Relaxed structures: RuCu

Films of RuCu with (10-10) faces were cut to different thicknesses. Each has the bulk's composition, and bare surfaces. Indices refer to the conventional cell of the ordered crystal (R-3m). On the cubic axes of the simpler crystal in which Cu and Ru aren't told apart, (10-10) is of the type {211}. The in-plane lattice was held at the bulk's, and all atoms relaxed.

The (10-10) surface of RuCu (R-3m), 3.8 Å film, relaxed in PBEsol (GPAW):
10
Lattice="12.8082 0 0 0 2.612 0 0 0 16.0147" pbc="T T F"
Ru 2.399 1.306 6.416
Cu 4.529 0 6.875
Cu 8.624 1.306 6.936
Ru 10.69 0 7.607
Cu 0 1.306 8.007
Ru 6.404 1.306 8.007
Ru 2.118 0 8.408
Cu 8.279 0 9.139
Cu 4.184 1.306 9.079
Ru 10.409 1.306 9.599

The (10-10) surface of RuCu (R-3m), 4.5 Å film, relaxed in PBEsol (GPAW):
12
Lattice="12.8082 0 0 0 2.612 0 0 0 16.7683" pbc="T T F"
Ru 2.606 1.306 6.409
Cu 4.594 0 7.234
Cu 0.174 1.306 7.214
Cu 8.639 1.306 7.319
Ru 10.801 0 7.376
Ru 2.124 0 8.415
Ru 6.415 1.306 8.353
Cu 12.708 0 9.449
Ru 10.546 1.306 9.392
Cu 3.944 1.306 9.535
Cu 8.365 0 9.554
Ru 5.933 0 10.359

The (10-10) surface of RuCu (R-3m), 5.3 Å film, relaxed in PBEsol (GPAW):
14
Lattice="12.8082 0 0 0 2.612 0 0 0 17.522" pbc="T T F"
Ru 2.316 1.306 6.612
Cu 8.624 1.306 6.695
Cu 4.375 0 7.315
Ru 10.739 0 7.411
Cu 0.065 1.306 7.859
Ru 6.409 1.306 8.004
Ru 2.135 0 8.761
Cu 8.539 0 8.761
Ru 10.668 1.306 9.518
Cu 4.205 1.306 9.663
Ru 6.339 0 10.111
Cu 12.703 0 10.207
Cu 8.454 1.306 10.827
Ru 1.953 1.306 10.91

The (10-10) surface of RuCu (R-3m), 6.0 Å film, relaxed in PBEsol (GPAW):
16
Lattice="12.8082 0 0 0 2.612 0 0 0 18.2756" pbc="T T F"
Ru 2.289 1.306 6.663
Cu 8.562 1.306 6.698
Cu 4.375 0 7.28
Ru 10.694 0 7.277
Cu 0.015 1.306 7.91
Ru 6.427 1.306 8.071
Ru 2.067 0 8.796
Cu 8.576 0 8.793
Cu 4.232 1.306 9.482
Ru 10.741 1.306 9.48
Ru 6.381 0 10.205
Cu 12.793 0 10.366
Ru 2.115 1.306 10.999
Cu 8.433 1.306 10.995
Cu 4.246 0 11.577
Ru 10.519 0 11.612
